Relaxed structures: TeSe2

Biaxial strain was applied to TeSe2 in the (100) plane. Positive strain is tensile. The atoms and the rest of the lattice relaxed, so that the only stress is the imposed one.

TeSe2 (C2/m), relaxed in rev-vdW-DF2 (VASP):
{"group": "C2/m", "cell": {"a": 9.86, "b": 3.962, "c": 5.122, "beta": 106.63}, "sites": [["Se", "4i", 0.0994, 0.5, 0.4073], ["Te", "2a", 0, 0, 0]]}

TeSe2 (C2/m), relaxed in PBEsol+D3(BJ) (GPAW):
{"group": "C2/m", "cell": {"a": 9.58, "b": 3.852, "c": 4.971, "beta": 109.63}, "sites": [["Se", "4i", 0.1053, 0.5, 0.423], ["Te", "2a", 0, 0, 0]]}

TeSe2 (C2/m), relaxed in r2SCAN+D3(BJ) (GPAW):
{"group": "C2/m", "cell": {"a": 10.11, "b": 3.918, "c": 5.093, "beta": 108.9}, "sites": [["Se", "4i", 0.0958, 0.5, 0.4143], ["Te", "2a", 0, 0, 0]]}

TeSe2 (C2/m), relaxed in HSE06+D3(BJ) (VASP):
{"group": "C2/m", "cell": {"a": 9.778, "b": 3.884, "c": 4.982, "beta": 108.42}, "sites": [["Se", "4i", 0.0993, 0.5, 0.4156], ["Te", "2a", 0, 0, 0]]}

TeSe2 (C2/m), relaxed in LDA (SIESTA):
{"group": "C2/m", "cell": {"a": 9.813, "b": 3.924, "c": 5.148, "beta": 109.21}, "sites": [["Se", "4i", 0.1025, 0.5, 0.4128], ["Te", "2a", 0, 0, 0]]}

TeSe2 (C2/m), -1.5% biaxial strain in the (100) plane, relaxed in rev-vdW-DF2 (VASP) (doubtful: the result may have an error that comes from the set-up or the analysis):
{"group": "C2/m", "cell": {"a": 10.078, "b": 3.902, "c": 5.048, "beta": 108.38}, "sites": [["Se", "4i", 0.1009, 0.5, 0.4202], ["Te", "2a", 0, 0, 0]]}

TeSe2 (C2/m), -1.5% biaxial strain in the (100) plane, relaxed in PBEsol+D3(BJ) (GPAW) (doubtful: the result may have an error that comes from the set-up or the analysis):
{"group": "C2/m", "cell": {"a": 9.741, "b": 3.792, "c": 4.899, "beta": 110.85}, "sites": [["Se", "4i", 0.1072, 0.5, 0.4355], ["Te", "2a", 0, 0, 0]]}

TeSe2 (C2/m), -1.5% biaxial strain in the (100) plane, relaxed in r2SCAN+D3(BJ) (GPAW) (doubtful: the result may have an error that comes from the set-up or the analysis):
{"group": "C2/m", "cell": {"a": 10.277, "b": 3.858, "c": 5.019, "beta": 110.22}, "sites": [["Se", "4i", 0.0975, 0.5, 0.4256], ["Te", "2a", 0, 0, 0]]}

TeSe2 (C2/m), -1.5% biaxial strain in the (100) plane, relaxed in HSE06+D3(BJ) (VASP) (doubtful: the result may have an error that comes from the set-up or the analysis):
{"group": "C2/m", "cell": {"a": 9.995, "b": 3.82, "c": 4.913, "beta": 110.71}, "sites": [["Se", "4i", 0.1011, 0.5, 0.4312], ["Te", "2a", 0, 0, 0]]}

TeSe2 (C2/m), -1.5% biaxial strain in the (100) plane, relaxed in LDA (SIESTA) (doubtful: the result may have an error that comes from the set-up or the analysis):
{"group": "C2/m", "cell": {"a": 9.979, "b": 3.865, "c": 5.073, "beta": 109.96}, "sites": [["Se", "4i", 0.1041, 0.5, 0.4229], ["Te", "2a", 0, 0, 0]]}

TeSe2 (C2/m), -3% biaxial strain in the (100) plane, relaxed in rev-vdW-DF2 (VASP) (doubtful: the result may have an error that comes from the set-up or the analysis):
{"group": "C2/m", "cell": {"a": 10.205, "b": 3.843, "c": 4.972, "beta": 109.24}, "sites": [["Se", "4i", 0.1026, 0.5, 0.4306], ["Te", "2a", 0, 0, 0]]}

TeSe2 (C2/m), -3% biaxial strain in the (100) plane, relaxed in PBEsol+D3(BJ) (GPAW) (doubtful: the result may have an error that comes from the set-up or the analysis):
{"group": "C2/m", "cell": {"a": 9.872, "b": 3.734, "c": 4.829, "beta": 112.04}, "sites": [["Se", "4i", 0.1094, 0.5, 0.4486], ["Te", "2a", 0, 0, 0]]}

TeSe2 (C2/m), -3% biaxial strain in the (100) plane, relaxed in r2SCAN+D3(BJ) (GPAW) (doubtful: the result may have an error that comes from the set-up or the analysis):
{"group": "C2/m", "cell": {"a": 10.424, "b": 3.8, "c": 4.949, "beta": 111.52}, "sites": [["Se", "4i", 0.0993, 0.5, 0.4373], ["Te", "2a", 0, 0, 0]]}

TeSe2 (C2/m), -3% biaxial strain in the (100) plane, relaxed in HSE06+D3(BJ) (VASP) (doubtful: the result may have an error that comes from the set-up or the analysis):
{"group": "C2/m", "cell": {"a": 10.161, "b": 3.762, "c": 4.847, "beta": 112.43}, "sites": [["Se", "4i", 0.1031, 0.5, 0.4452], ["Te", "2a", 0, 0, 0]]}

TeSe2 (C2/m), -3% biaxial strain in the (100) plane, relaxed in LDA (SIESTA) (doubtful: the result may have an error that comes from the set-up or the analysis):
{"group": "C2/m", "cell": {"a": 10.116, "b": 3.806, "c": 4.999, "beta": 110.82}, "sites": [["Se", "4i", 0.1059, 0.5, 0.4337], ["Te", "2a", 0, 0, 0]]}

TeSe2 (C2/m), -4.5% biaxial strain in the (100) plane, relaxed in rev-vdW-DF2 (VASP) (doubtful: the result may have an error that comes from the set-up or the analysis):
{"group": "C2/m", "cell": {"a": 10.335, "b": 3.784, "c": 4.898, "beta": 110.52}, "sites": [["Se", "4i", 0.1046, 0.5, 0.4432], ["Te", "2a", 0, 0, 0]]}

TeSe2 (C2/m), -4.5% biaxial strain in the (100) plane, relaxed in r2SCAN+D3(BJ) (GPAW) (doubtful: the result may have an error that comes from the set-up or the analysis):
{"group": "C2/m", "cell": {"a": 10.852, "b": 3.741, "c": 4.907, "beta": 116.27}, "sites": [["Se", "4i", 0.1009, 0.5, 0.4635], ["Te", "2a", 0, 0, 0]]}

TeSe2 (C2/m), -4.5% biaxial strain in the (100) plane, relaxed in LDA (SIESTA) (doubtful: the result may have an error that comes from the set-up or the analysis):
{"group": "C2/m", "cell": {"a": 10.34, "b": 3.747, "c": 4.934, "beta": 113.41}, "sites": [["Se", "4i", 0.1082, 0.5, 0.4524], ["Te", "2a", 0, 0, 0]]}

TeSe2 (C2/m), -4.5% biaxial strain in the (100) plane, other dimensions held, relaxed in rev-vdW-DF2 (VASP):
{"group": "C2/m", "cell": {"a": 9.822, "b": 3.784, "c": 4.893, "beta": 105.82}, "sites": [["Se", "4i", 0.1069, 0.5, 0.4244], ["Te", "2a", 0, 0, 0]]}

TeSe2 (C2/m), -4.5% biaxial strain in the (100) plane, other dimensions held, relaxed in PBEsol+D3(BJ) (GPAW):
{"group": "C2/m", "cell": {"a": 9.568, "b": 3.676, "c": 4.747, "beta": 109.3}, "sites": [["Se", "4i", 0.1131, 0.5, 0.4453], ["Te", "2a", 0, 0, 0]]}

TeSe2 (C2/m), -4.5% biaxial strain in the (100) plane, other dimensions held, relaxed in r2SCAN+D3(BJ) (GPAW):
{"group": "C2/m", "cell": {"a": 10.086, "b": 3.741, "c": 4.864, "beta": 108.44}, "sites": [["Se", "4i", 0.1029, 0.5, 0.433], ["Te", "2a", 0, 0, 0]]}

TeSe2 (C2/m), -4.5% biaxial strain in the (100) plane, other dimensions held, relaxed in HSE06+D3(BJ) (VASP):
{"group": "C2/m", "cell": {"a": 9.799, "b": 3.704, "c": 4.76, "beta": 108.69}, "sites": [["Se", "4i", 0.1066, 0.5, 0.4382], ["Te", "2a", 0, 0, 0]]}

TeSe2 (C2/m), -4.5% biaxial strain in the (100) plane, other dimensions held, relaxed in LDA (SIESTA):
{"group": "C2/m", "cell": {"a": 9.776, "b": 3.747, "c": 4.918, "beta": 108.51}, "sites": [["Se", "4i", 0.1104, 0.5, 0.4324], ["Te", "2a", 0, 0, 0]]}
